Relaxed structures: Nb3WO8

Hydrostatic pressure was applied to Nb3WO8. The atoms and the lattice relaxed at each pressure.

Nb3WO8 (Cmmm), at 3 GPa, relaxed in r2SCAN (VASP):
{"group": "Cmmm", "cell": {"a": 6.967, "b": 7.001, "c": 5.665}, "sites": [["Nb", "2a", 0, 0, 0], ["Nb", "4l", 0, 0.5, 0.2617], ["O", "4g", 0.2126, 0.5, 0], ["O", "4h", 0.2243, 0.5, 0.5], ["O", "8n", 0, 0.2128, 0.2574], ["W", "2d", 0, 0, 0.5]]}

Nb3WO8 (Cmmm), at 3 GPa, relaxed in PBEsol (VASP):
{"group": "Cmmm", "cell": {"a": 6.942, "b": 6.974, "c": 5.634}, "sites": [["Nb", "2a", 0, 0, 0], ["Nb", "4l", 0, 0.5, 0.2524], ["O", "4g", 0.213, 0.5, 0], ["O", "4h", 0.2189, 0.5, 0.5], ["O", "8n", 0, 0.2124, 0.2579], ["W", "2d", 0, 0, 0.5]]}

Nb3WO8 (Cmmm), at 6 GPa, relaxed in r2SCAN (VASP):
{"group": "Cmmm", "cell": {"a": 6.947, "b": 6.98, "c": 5.638}, "sites": [["Nb", "2a", 0, 0, 0], ["Nb", "4l", 0, 0.5, 0.2608], ["O", "4g", 0.2128, 0.5, 0], ["O", "4h", 0.2241, 0.5, 0.5], ["O", "8n", 0, 0.2133, 0.2573], ["W", "2d", 0, 0, 0.5]]}

Nb3WO8 (Cmmm), at 6 GPa, relaxed in PBEsol (VASP):
{"group": "Cmmm", "cell": {"a": 6.919, "b": 6.95, "c": 5.612}, "sites": [["Nb", "2a", 0, 0, 0], ["Nb", "4l", 0, 0.5, 0.252], ["O", "4g", 0.2133, 0.5, 0], ["O", "4h", 0.2188, 0.5, 0.5], ["O", "8n", 0, 0.2127, 0.2579], ["W", "2d", 0, 0, 0.5]]}

Nb3WO8 (Cmmm), at 9 GPa, relaxed in r2SCAN (VASP):
{"group": "Cmmm", "cell": {"a": 6.927, "b": 6.959, "c": 5.613}, "sites": [["Nb", "2a", 0, 0, 0], ["Nb", "4l", 0, 0.5, 0.2596], ["O", "4g", 0.2132, 0.5, 0], ["O", "4h", 0.2238, 0.5, 0.5], ["O", "8n", 0, 0.2137, 0.2572], ["W", "2d", 0, 0, 0.5]]}

Nb3WO8 (Cmmm), at 9 GPa, relaxed in PBEsol (VASP):
{"group": "Cmmm", "cell": {"a": 6.899, "b": 6.929, "c": 5.589}, "sites": [["Nb", "2a", 0, 0, 0], ["Nb", "4l", 0, 0.5, 0.2517], ["O", "4g", 0.2137, 0.5, 0], ["O", "4h", 0.2189, 0.5, 0.5], ["O", "8n", 0, 0.2131, 0.2579], ["W", "2d", 0, 0, 0.5]]}

Nb3WO8 (Cmmm), at 12 GPa, relaxed in r2SCAN (VASP):
{"group": "Cmmm", "cell": {"a": 6.909, "b": 6.939, "c": 5.589}, "sites": [["Nb", "2a", 0, 0, 0], ["Nb", "4l", 0, 0.5, 0.2585], ["O", "4g", 0.2136, 0.5, 0], ["O", "4h", 0.2234, 0.5, 0.5], ["O", "8n", 0, 0.214, 0.257], ["W", "2d", 0, 0, 0.5]]}

Nb3WO8 (Cmmm), at 12 GPa, relaxed in PBEsol (VASP):
{"group": "Cmmm", "cell": {"a": 6.88, "b": 6.908, "c": 5.567}, "sites": [["Nb", "2a", 0, 0, 0], ["Nb", "4l", 0, 0.5, 0.2515], ["O", "4g", 0.214, 0.5, 0], ["O", "4h", 0.2189, 0.5, 0.5], ["O", "8n", 0, 0.2134, 0.2578], ["W", "2d", 0, 0, 0.5]]}
